Relaxed structures from a DFT study of interstitial Li in C (Fd-3m)

They can include metastable forms, forms that only their symmetry keeps from distorting, and reference structures, such as a clean host or a free molecule. Many lattices were held, and may come from another functional.

A supercell with the defect (64 C and 1 Li atoms, charge -1), relaxed in r2SCAN:
65
Lattice="0 0 7.1222 0 -7.1222 0 7.1222 0 0" pbc="T T T"
C 3.998 -6.677 0.445
C 4.017 -3.111 0.444
C 2.23 -1.325 0.444
C 5.787 -1.344 0.445
C 0.465 -6.693 0.467
C 2.263 -4.889 0.479
C 5.77 -4.876 0.467
C 0.453 -3.078 0.479
C 4.895 -4.002 1.34
C 3.119 -2.223 1.334
C 1.339 -0.446 1.34
C 4.895 -0.447 1.327
C 3.126 -5.781 1.353
C 6.675 -5.788 1.352
C 1.344 -3.997 1.355
C 6.683 -2.216 1.353
C 2.219 -6.671 2.233
C 5.78 -6.684 2.22
C 0.448 -4.894 2.24
C 3.998 -4.9 2.222
C 2.23 -3.112 2.237
C 5.793 -3.123 2.233
C 0.441 -1.343 2.222
C 4.004 -1.337 2.223
C 1.321 -5.785 3.131
C 4.871 -5.782 3.094
C 3.117 -4.009 3.121
C 6.678 -4.02 3.131
C 1.332 -2.224 3.121
C 4.897 -2.241 3.112
C 6.681 -0.471 3.094
C 3.101 -0.445 3.112
C 0.402 -6.7 3.986
C 3.983 -6.684 3.991
C 2.22 -4.891 4.011
C 5.763 -4.939 3.986
C 0.45 -3.121 4.011
C 4.012 -3.122 4.011
C 5.78 -1.359 3.991
C 2.22 -1.329 4.011
C 6.489 -5.974 4.715
C 3.109 -5.784 4.889
C 1.382 -3.959 4.911
C 4.912 -4.019 4.898
C 3.128 -2.214 4.899
C 6.68 -2.233 4.889
C 4.843 -0.499 4.875
C 1.322 -0.43 4.898
C 5.702 -6.762 5.678
C 2.224 -6.658 5.784
C 4.006 -4.893 5.784
C 2.262 -3.079 5.775
C 5.806 -3.118 5.784
C 3.99 -1.352 5.78
C 0.448 -1.335 5.784
C 0.7 -4.641 5.962
Li 6.731 -5.733 6.424
C 4.859 -5.796 6.666
C 1.411 -5.715 6.7
C 3.134 -3.992 6.68
C 6.749 -3.93 6.7
C 1.349 -2.207 6.68
C 4.901 -2.231 6.672
C 6.668 -0.483 6.666
C 3.11 -0.44 6.672

A supercell with the defect (216 C and 1 Li atoms, charge -1), relaxed in r2SCAN:
217
Lattice="0 0 10.6834 0 -10.6834 0 10.6834 0 0" pbc="T T T"
C 7.557 -10.244 0.44
C 5.79 -8.455 0.446
C 7.573 -6.674 0.443
C 5.794 -4.893 0.446
C 0.448 -3.113 0.446
C 4.01 -3.11 0.446
C 7.566 -3.12 0.444
C 2.23 -1.33 0.443
C 5.783 -1.337 0.444
C 9.342 -1.346 0.44
C 0.469 -10.253 0.468
C 4.012 -10.231 0.451
C 2.275 -8.443 0.486
C 9.334 -8.435 0.467
C 4.023 -6.666 0.45
C 0.46 -6.629 0.484
C 2.237 -4.88 0.45
C 9.355 -4.891 0.451
C 6.676 -9.348 1.335
C 4.906 -7.562 1.341
C 8.458 -7.558 1.34
C 3.125 -5.778 1.341
C 6.683 -5.784 1.336
C 1.341 -3.996 1.341
C 4.9 -4.002 1.336
C 8.46 -4.006 1.336
C 3.119 -2.22 1.336
C 6.677 -2.226 1.333
C 10.238 -2.227 1.335
C 1.346 -0.445 1.342
C 4.897 -0.443 1.336
C 8.456 -0.446 1.329
C 3.146 -9.338 1.364
C 10.241 -9.346 1.355
C 1.352 -7.552 1.356
C 10.249 -5.758 1.362
C 2.236 -10.231 2.234
C 5.787 -10.237 2.227
C 9.346 -10.24 2.228
C 4.023 -8.455 2.242
C 7.568 -8.457 2.226
C 0.455 -8.449 2.237
C 2.235 -6.668 2.239
C 5.794 -6.674 2.228
C 9.355 -6.668 2.233
C 0.449 -4.881 2.241
C 4.012 -4.892 2.229
C 7.572 -4.896 2.226
C 2.229 -3.109 2.228
C 5.789 -3.114 2.226
C 9.349 -3.116 2.227
C 0.447 -1.335 2.227
C 4.007 -1.331 2.227
C 7.566 -1.337 2.222
C 1.339 -9.344 3.122
C 4.901 -9.344 3.123
C 8.456 -9.348 3.116
C 3.123 -7.562 3.126
C 6.679 -7.567 3.117
C 10.242 -7.564 3.122
C 1.34 -5.78 3.126
C 4.901 -5.784 3.119
C 8.46 -5.786 3.119
C 3.119 -4.002 3.119
C 6.679 -4.006 3.116
C 10.242 -4.002 3.123
C 1.336 -2.224 3.118
C 4.896 -2.224 3.116
C 8.457 -2.227 3.112
C 3.117 -0.442 3.12
C 6.675 -0.445 3.113
C 10.238 -0.446 3.116
C 0.444 -10.238 4.007
C 4.004 -10.236 4.01
C 7.563 -10.24 4.001
C 2.228 -8.454 4.013
C 5.786 -8.458 4.005
C 9.349 -8.459 4.007
C 0.448 -6.675 4.013
C 4.011 -6.674 4.012
C 7.57 -6.678 4.007
C 2.23 -4.893 4.012
C 5.79 -4.896 4.008
C 9.35 -4.899 4.009
C 0.445 -3.118 4.005
C 4.007 -3.113 4.008
C 7.567 -3.119 4.004
C 2.225 -1.333 4.008
C 5.784 -1.335 4.004
C 9.346 -1.34 4.001
C 10.235 -9.351 4.895
C 3.112 -9.346 4.903
C 6.666 -9.347 4.886
C 1.335 -7.567 4.904
C 4.898 -7.566 4.899
C 8.455 -7.571 4.896
C 3.119 -5.784 4.902
C 6.679 -5.789 4.897
C 10.24 -5.79 4.903
C 1.336 -4.005 4.899
C 4.897 -4.006 4.897
C 8.458 -4.012 4.895
C 3.114 -2.223 4.898
C 6.674 -2.228 4.893
C 10.238 -2.237 4.886
C 1.331 -0.447 4.896
C 4.89 -0.444 4.895
C 8.453 -0.45 4.888
C 2.216 -10.234 5.794
C 5.777 -10.24 5.78
C 9.338 -10.247 5.772
C 0.442 -8.46 5.794
C 4.005 -8.454 5.789
C 7.547 -8.465 5.766
C 2.228 -6.675 5.792
C 5.789 -6.677 5.788
C 9.351 -6.686 5.793
C 0.449 -4.898 5.789
C 4.009 -4.894 5.79
C 7.569 -4.902 5.787
C 2.226 -3.113 5.788
C 5.785 -3.118 5.786
C 9.346 -3.126 5.78
C 0.438 -1.355 5.767
C 4 -1.333 5.787
C 7.561 -1.341 5.78
C 8.424 -9.35 6.644
C 10.237 -0.478 6.645
C 1.32 -9.346 6.691
C 4.893 -9.347 6.675
C 3.118 -7.565 6.682
C 6.676 -7.571 6.674
C 10.239 -7.582 6.69
C 1.338 -5.784 6.682
C 4.901 -5.786 6.678
C 8.461 -5.794 6.679
C 3.117 -4.002 6.678
C 6.677 -4.012 6.675
C 10.239 -4.01 6.675
C 1.331 -2.226 6.674
C 4.89 -2.226 6.676
C 8.451 -2.242 6.666
C 6.66 -0.451 6.666
C 3.108 -0.441 6.68
C 0.401 -10.265 7.542
C 7.539 -10.253 7.547
C 9.318 -8.501 7.542
C 9.334 -1.364 7.547
C 4.003 -10.233 7.567
C 5.785 -8.458 7.564
C 2.225 -8.448 7.574
C 0.454 -6.679 7.574
C 4.015 -6.669 7.57
C 7.575 -6.686 7.57
C 2.235 -4.888 7.57
C 5.791 -4.898 7.568
C 9.353 -4.901 7.567
C 0.445 -3.118 7.564
C 4.005 -3.112 7.568
C 7.562 -3.127 7.563
C 2.217 -1.327 7.571
C 5.776 -1.341 7.563
C 10.044 -9.535 8.274
C 6.666 -9.353 8.449
C 10.232 -2.236 8.45
C 8.393 -0.51 8.431
C 3.118 -9.337 8.458
C 4.901 -7.563 8.458
C 8.472 -7.582 8.458
C 1.391 -7.513 8.474
C 3.149 -5.753 8.462
C 6.684 -5.79 8.458
C 10.249 -5.785 8.457
C 1.339 -4.001 8.458
C 4.901 -4.001 8.46
C 8.459 -4.012 8.455
C 3.113 -2.218 8.458
C 6.658 -2.244 8.456
C 1.32 -0.429 8.46
C 4.891 -0.444 8.456
C 9.256 -10.327 9.238
C 2.228 -10.216 9.348
C 5.782 -10.239 9.345
C 7.561 -8.461 9.341
C 5.792 -6.674 9.348
C 9.371 -6.676 9.346
C 2.276 -6.626 9.342
C 4.024 -4.879 9.347
C 7.573 -4.901 9.348
C 2.229 -3.11 9.348
C 5.782 -3.121 9.345
C 9.347 -3.121 9.345
C 7.531 -1.372 9.338
C 0.442 -1.341 9.341
C 4.003 -1.33 9.348
C 4.016 -8.448 9.351
C 0.455 -4.887 9.351
C 0.706 -8.204 9.517
Li 10.294 -9.295 9.983
C 8.418 -9.361 10.224
C 4.899 -9.344 10.239
C 6.679 -7.566 10.236
C 3.144 -7.545 10.247
C 1.357 -5.758 10.246
C 4.908 -5.778 10.241
C 8.469 -5.788 10.237
C 3.125 -3.995 10.241
C 6.679 -4.008 10.238
C 10.242 -4.003 10.239
C 1.337 -2.223 10.237
C 4.894 -2.224 10.238
C 8.447 -2.237 10.233
C 6.665 -0.455 10.233
C 10.226 -0.484 10.225
C 3.115 -0.433 10.238
C 1.419 -9.272 10.264
C 10.313 -7.486 10.264

A supercell with the defect (64 C and 1 Li atoms, charge -1), relaxed in HSE06 with r2SCAN's correction to the forces for the k-mesh:
65
Lattice="0 0 7.0868 0 -7.0868 0 7.0868 0 0" pbc="T T T"
C 3.982 -6.642 0.445
C 4.001 -3.094 0.442
C 2.223 -1.316 0.442
C 5.762 -1.334 0.444
C 0.467 -6.655 0.463
C 2.258 -4.862 0.479
C 5.749 -4.849 0.462
C 0.455 -3.059 0.479
C 6.646 -5.755 1.347
C 3.114 -5.749 1.349
C 1.34 -3.974 1.35
C 4.873 -3.978 1.336
C 3.105 -2.208 1.33
C 6.652 -2.2 1.349
C 1.335 -0.44 1.335
C 4.873 -0.44 1.323
C 2.212 -6.635 2.222
C 5.756 -6.648 2.21
C 0.45 -4.867 2.229
C 3.983 -4.872 2.211
C 2.223 -3.094 2.227
C 5.768 -3.105 2.222
C 0.444 -1.334 2.211
C 3.989 -1.328 2.213
C 1.317 -5.753 3.117
C 4.849 -5.75 3.08
C 3.105 -3.985 3.107
C 6.647 -3.996 3.117
C 1.328 -2.209 3.107
C 4.875 -2.225 3.098
C 6.651 -0.464 3.08
C 3.088 -0.439 3.098
C 0.407 -6.666 3.966
C 3.968 -6.648 3.972
C 2.214 -4.864 3.991
C 5.737 -4.909 3.965
C 0.452 -3.103 3.991
C 3.996 -3.103 3.992
C 2.213 -1.32 3.992
C 5.755 -1.349 3.972
C 6.455 -5.945 4.69
C 3.096 -5.751 4.867
C 4.89 -3.995 4.875
C 1.381 -3.933 4.885
C 3.115 -2.198 4.875
C 6.649 -2.217 4.867
C 4.819 -0.494 4.852
C 1.318 -0.424 4.875
C 5.675 -6.729 5.657
C 2.256 -3.061 5.746
C 2.217 -6.623 5.756
C 3.99 -4.867 5.755
C 5.781 -3.1 5.756
C 0.45 -1.327 5.755
C 3.974 -1.343 5.753
C 0.71 -4.607 5.943
Li 6.706 -5.696 6.38
C 4.84 -5.765 6.634
C 3.121 -3.969 6.649
C 1.344 -2.193 6.649
C 4.879 -2.215 6.641
C 6.635 -0.473 6.633
C 3.098 -0.435 6.641
C 1.407 -5.687 6.672
C 6.714 -3.907 6.671

A supercell with the defect (64 C and 1 Li atoms, charge -1), relaxed in PBEsol with r2SCAN's correction to the forces for the k-mesh:
65
Lattice="0 0 7.1099 0 -7.1099 0 7.1099 0 0" pbc="T T T"
C 3.995 -6.663 0.446
C 4.013 -3.103 0.443
C 2.231 -1.321 0.443
C 5.781 -1.339 0.446
C 0.469 -6.682 0.467
C 2.263 -4.877 0.478
C 5.762 -4.866 0.467
C 0.457 -3.072 0.477
C 4.888 -3.99 1.34
C 3.116 -2.215 1.334
C 1.341 -0.443 1.341
C 4.889 -0.442 1.327
C 3.123 -5.768 1.353
C 6.667 -5.774 1.352
C 1.344 -3.987 1.353
C 6.673 -2.208 1.353
C 2.22 -6.657 2.229
C 5.775 -6.669 2.218
C 0.452 -4.882 2.236
C 3.996 -4.888 2.219
C 2.23 -3.104 2.233
C 5.787 -3.114 2.229
C 0.446 -1.338 2.219
C 4.002 -1.332 2.22
C 1.324 -5.771 3.126
C 4.867 -5.768 3.092
C 3.115 -3.998 3.117
C 6.67 -4.007 3.126
C 1.333 -2.215 3.116
C 4.891 -2.232 3.108
C 6.672 -0.464 3.092
C 3.099 -0.44 3.108
C 0.411 -6.686 3.98
C 3.982 -6.669 3.985
C 2.222 -4.881 4.002
C 5.758 -4.923 3.979
C 0.453 -3.112 4.002
C 4.01 -3.113 4.005
C 5.775 -1.353 3.985
C 2.221 -1.324 4.005
C 6.484 -5.956 4.711
C 3.107 -5.77 4.883
C 4.905 -4.006 4.892
C 1.384 -3.947 4.898
C 3.125 -2.206 4.891
C 6.67 -2.224 4.883
C 4.837 -0.494 4.868
C 1.324 -0.425 4.892
C 5.696 -6.747 5.673
C 2.225 -6.646 5.774
C 4.003 -4.883 5.774
C 2.261 -3.073 5.765
C 5.798 -3.109 5.774
C 0.452 -1.331 5.774
C 3.987 -1.347 5.772
C 0.703 -4.632 5.949
Li 6.722 -5.72 6.422
C 4.853 -5.782 6.657
C 1.411 -5.706 6.69
C 3.13 -3.982 6.67
C 6.735 -3.92 6.689
C 1.349 -2.201 6.67
C 4.895 -2.223 6.663
C 6.659 -0.477 6.658
C 3.108 -0.436 6.663
